Computed properties of Cu2YBiO6 (R3)

Cu2YBiO6 was modelled from Mg2YBiO6 (R3) by replacing Mg by Cu.

Our DFT code relaxed the cell in r2SCAN, with our DFT code's soft PAW datasets, plane waves to 500 eV, Gaussian smearing of 0.02 eV. That geometry also served for local-orbital PBEsol+U (SIESTA; U = 4.5 eV on Cu 3d, U = 4.5 eV on Mn 3d). A copy was also relaxed with PBEsol (our DFT code).

Computing times, on virtual CPUs of a shared AMD EPYC server
Method | k-points | One run
r2SCAN (our DFT code) | 6×6×6 | 1.9 min on 1 CPU
PBEsol (our DFT code) | 6×6×6 | 82 s on 1 CPU
PBEsol+U (SIESTA) | 6×6×6 | not given
r2SCAN+rVV10 (our DFT code) | 6×6×6 | 89 s on 1 CPU
HSE06 (VASP) | 3×3×3 | not given
PBEsol+DMFT (w2dynamics) | 8×8×8 | not given
One run is the wall time to compute the 10-atom cell from scratch, at fixed geometry with those k-points, plus any analysis of its bands, orbitals and charges, which differs between methods. DMFT's k-points and times are for primitive cells, which can have fewer atoms, and one run covers its bands and all the iterations of its loop.

r2SCAN often misses the gap of magnetic compounds like this one. The spins were started parallel, and another order may lie lower. A review of the runs doubts the spin moment per atom from PBEsol+U (SIESTA), as the run may have ended in a false, metastable or unconverged electronic or spin state.

Property | Method and value
Formation energy (eV/atom) | PBEsol gives −1.449
Spin moment per atom (μB) | PBEsol gives 0.00, PBEsol+U gives 0.01
Volume per atom (Å³) | PBEsol gives 11.07
Bulk modulus (GPa) | PBEsol gives 132
Shear modulus (GPa) | PBEsol gives 49
Debye temperature from elasticity (K) | PBEsol gives 377

The hybrid HISS in our DFT code has no result, as its electronic state failed the program's own checks. Dynamical mean-field theory (PBEsol+DMFT in w2dynamics; U = 9.4 eV and J = 0.98 eV on Cu d; a static U of 8 eV on O p) describes the paramagnet at 600 K. Such results depend on U and J, and some true Mott insulators stay metals. The paramagnet is a Fermi liquid. It has a mass enhancement of 1.3 and no large unscreened d moment.

At 0 K, r2SCAN finds no imaginary vibration at the zone centre.

The crystal is trigonal (R3). Its primitive cell in extended XYZ format, in Å:
10
Lattice="2.7219 1.5715 4.3657 -2.7219 1.5715 4.3657 0 -3.143 4.3657" pbc="T T T"
O -1.213 2.002 5.995
O 2.34 0.049 5.995
O -1.127 -2.051 5.995
O 0.477 -1.493 8.142
O -1.532 0.333 8.142
O 1.054 1.16 8.142
Cu 0 0 9.354
Cu 0 0 2.799
Y 0 0 12.849
Bi 0 0 6.339

Y has 6 O at 2.27 to 2.45 Å; Cu has 6 O at 1.95 to 1.98 Å; Bi has 6 O at 2.37 to 2.39 Å.